Relaxed structures: HfZrNbN3

One point defect at a time was put into HfZrNbN3: N vacancy (next to 3 Nb and 3 Zr); Zr vacancy. The perfect cell has 48 atoms. Its lattice was held, and the atoms relaxed.

HfZrNbN3 (P-6m2), relaxed in r2SCAN:
{"group": "P-6m2", "cell": {"a": 3.097, "c": 16.484}, "sites": [["Hf", "2h", "1/3", "2/3", 0.1682], ["N", "2i", "2/3", "1/3", 0.0811], ["N", "2i", "2/3", "1/3", 0.2476], ["N", "2i", "2/3", "1/3", 0.4193], ["Nb", "1a", 0, 0, 0], ["Nb", "1d", "1/3", "2/3", 0.5], ["Zr", "2g", 0, 0, 0.3312]]}

HfZrNbN3 (P-6m2), relaxed in PBEsol:
{"group": "P-6m2", "cell": {"a": 3.078, "c": 16.354}, "sites": [["Hf", "2h", "1/3", "2/3", 0.168], ["N", "2i", "2/3", "1/3", 0.0806], ["N", "2i", "2/3", "1/3", 0.2481], ["N", "2i", "2/3", "1/3", 0.4198], ["Nb", "1a", 0, 0, 0], ["Nb", "1d", "1/3", "2/3", 0.5], ["Zr", "2g", 0, 0, 0.3315]]}

A neutral N vacancy (next to 3 Nb and 3 Zr) in HfZrNbN3 (P-6m2), 48-atom cell, relaxed in r2SCAN:
{"group": "P3m1", "cell": {"a": 6.194, "c": 16.484}, "sites": [["Hf", "1b", "1/3", "2/3", 0.1669], ["Hf", "1b", "1/3", "2/3", 0.8311], ["Hf", "3d", 0.332, 0.166, 0.1686], ["Hf", "3d", 0.3334, 0.1667, 0.8318], ["N", "1a", 0, 0, 0.0814], ["N", "1a", 0, 0, 0.2507], ["N", "1a", 0, 0, 0.5772], ["N", "1a", 0, 0, 0.7517], ["N", "1a", 0, 0, 0.9188], ["N", "3d", 0.0002, 0.5001, 0.7521], ["N", "3d", 0.0023, 0.5012, 0.5806], ["N", "3d", 0.5, 0, 0.0812], ["N", "3d", 0.5001, 0.0003, 0.9189], ["N", "3d", 0.5004, 0.0008, 0.42], ["N", "3d", 0.5008, 0.0016, 0.2481], ["Nb", "1b", "1/3", "2/3", 0.499], ["Nb", "1c", "2/3", "1/3", 0.0007], ["Nb", "3d", 0.1668, 0.3336, 0], ["Nb", "3d", 0.3384, 0.1692, 0.4993], ["Zr", "1c", "2/3", "1/3", 0.3337], ["Zr", "1c", "2/3", "1/3", 0.6683], ["Zr", "3d", 0.1662, 0.3324, 0.6674], ["Zr", "3d", 0.1693, 0.3386, 0.3322]]}

A neutral N vacancy (next to 3 Nb and 3 Zr) in HfZrNbN3 (P-6m2), 48-atom cell, relaxed in PBEsol:
{"group": "P3m1", "cell": {"a": 6.156, "c": 16.354}, "sites": [["Hf", "1c", "2/3", "1/3", 0.1668], ["Hf", "1c", "2/3", "1/3", 0.8313], ["Hf", "3d", 0.1667, 0.3334, 0.8319], ["Hf", "3d", 0.1672, 0.3344, 0.1685], ["N", "1b", "1/3", "2/3", 0.081], ["N", "1b", "1/3", "2/3", 0.2512], ["N", "1b", "1/3", "2/3", 0.5765], ["N", "1b", "1/3", "2/3", 0.7512], ["N", "1b", "1/3", "2/3", 0.9193], ["N", "3d", 0.3326, 0.1663, 0.2485], ["N", "3d", 0.3326, 0.1663, 0.4203], ["N", "3d", 0.333, 0.1665, 0.9194], ["N", "3d", 0.3332, 0.1666, 0.0808], ["N", "3d", 0.3335, 0.1668, 0.7516], ["N", "3d", 0.3352, 0.1676, 0.5803], ["Nb", "1a", 0, 0, 0.0007], ["Nb", "1c", "2/3", "1/3", 0.499], ["Nb", "3d", 0.1642, 0.3284, 0.4996], ["Nb", "3d", 0.5, 0.0001, 0.0001], ["Zr", "1a", 0, 0, 0.334], ["Zr", "1a", 0, 0, 0.668], ["Zr", "3d", 0.0009, 0.5004, 0.667], ["Zr", "3d", 0.5024, 0.0048, 0.3324]]}

A neutral Zr vacancy in HfZrNbN3 (P-6m2), 48-atom cell, relaxed in r2SCAN:
{"group": "P3m1", "cell": {"a": 6.194, "c": 16.484}, "sites": [["Hf", "1a", 0, 0, 0.1646], ["Hf", "1a", 0, 0, 0.8317], ["Hf", "3d", 0.0003, 0.5002, 0.8315], ["Hf", "3d", 0.0082, 0.5041, 0.1709], ["N", "1c", "2/3", "1/3", 0.0815], ["N", "1c", "2/3", "1/3", 0.2506], ["N", "1c", "2/3", "1/3", 0.4186], ["N", "1c", "2/3", "1/3", 0.58], ["N", "1c", "2/3", "1/3", 0.7519], ["N", "1c", "2/3", "1/3", 0.9195], ["N", "3d", 0.1602, 0.3205, 0.2455], ["N", "3d", 0.1609, 0.3217, 0.421], ["N", "3d", 0.1665, 0.333, 0.919], ["N", "3d", 0.1665, 0.3331, 0.7519], ["N", "3d", 0.1676, 0.3351, 0.0803], ["N", "3d", 0.1681, 0.3362, 0.5806], ["Nb", "1a", 0, 0, 0.502], ["Nb", "1b", "1/3", "2/3", 0.0001], ["Nb", "3d", 0.0032, 0.5016, 0.4975], ["Nb", "3d", 0.3348, 0.1674, 0.0006], ["Zr", "1b", "1/3", "2/3", 0.6674], ["Zr", "3d", 0.3226, 0.1613, 0.3339], ["Zr", "3d", 0.3341, 0.1671, 0.6676]]}

A neutral Zr vacancy in HfZrNbN3 (P-6m2), 48-atom cell, relaxed in PBEsol:
{"group": "P3m1", "cell": {"a": 6.156, "c": 16.354}, "sites": [["Hf", "1a", 0, 0, 0.1646], ["Hf", "1a", 0, 0, 0.832], ["Hf", "3d", 0.0002, 0.5001, 0.8319], ["Hf", "3d", 0.0057, 0.5028, 0.1707], ["N", "1c", "2/3", "1/3", 0.0813], ["N", "1c", "2/3", "1/3", 0.2508], ["N", "1c", "2/3", "1/3", 0.419], ["N", "1c", "2/3", "1/3", 0.5792], ["N", "1c", "2/3", "1/3", 0.7512], ["N", "1c", "2/3", "1/3", 0.9201], ["N", "3d", 0.1612, 0.3224, 0.2463], ["N", "3d", 0.1616, 0.3231, 0.4213], ["N", "3d", 0.1665, 0.333, 0.9196], ["N", "3d", 0.1665, 0.3331, 0.7514], ["N", "3d", 0.1679, 0.3358, 0.0801], ["N", "3d", 0.1682, 0.3364, 0.5799], ["Nb", "1a", 0, 0, 0.502], ["Nb", "1b", "1/3", "2/3", 0.0004], ["Nb", "3d", 0.0029, 0.5014, 0.4974], ["Nb", "3d", 0.3346, 0.1673, 0.0007], ["Zr", "1b", "1/3", "2/3", 0.6671], ["Zr", "3d", 0.324, 0.162, 0.3338], ["Zr", "3d", 0.3341, 0.167, 0.6672]]}
